Relaxed structures: LaLuO3

In LaLuO3, every La atom was replaced by Al, Sc or Y. Each began in the structure of LaLuO3, and the atoms and the lattice relaxed within its symmetry.

AlLuO3 (P-3m1), unstable to distortion according to a learned potential, relaxed in PBEsol (VASP):
{"group": "P-3m1", "cell": {"a": 3.282, "c": 11.3}, "sites": [["Al", "2d", "1/3", "2/3", 0.1167], ["Lu", "2d", "1/3", "2/3", 0.6308], ["O", "1a", 0, 0, 0], ["O", "1b", 0, 0, 0.5], ["O", "2d", "1/3", "2/3", 0.3038], ["O", "2d", "1/3", "2/3", 0.8427]]}

YLuO3 (P-3m1), relaxed in PBEsol (VASP):
{"group": "P-3m1", "cell": {"a": 3.584, "c": 11.419}, "sites": [["Lu", "2d", "1/3", "2/3", 0.6213], ["O", "1a", 0, 0, 0], ["O", "1b", 0, 0, 0.5], ["O", "2d", "1/3", "2/3", 0.3295], ["O", "2d", "1/3", "2/3", 0.8168], ["Y", "2d", "1/3", "2/3", 0.1277]]}

YLuO3 (P-3m1), held on the lattice of LaLuO3, relaxed in PBEsol (VASP):
{"group": "P-3m1", "cell": {"a": 3.741, "c": 11.552}, "sites": [["Lu", "2d", "1/3", "2/3", 0.6238], ["O", "1a", 0, 0, 0], ["O", "1b", 0, 0, 0.5], ["O", "2d", "1/3", "2/3", 0.33], ["O", "2d", "1/3", "2/3", 0.817], ["Y", "2d", "1/3", "2/3", 0.1307]]}
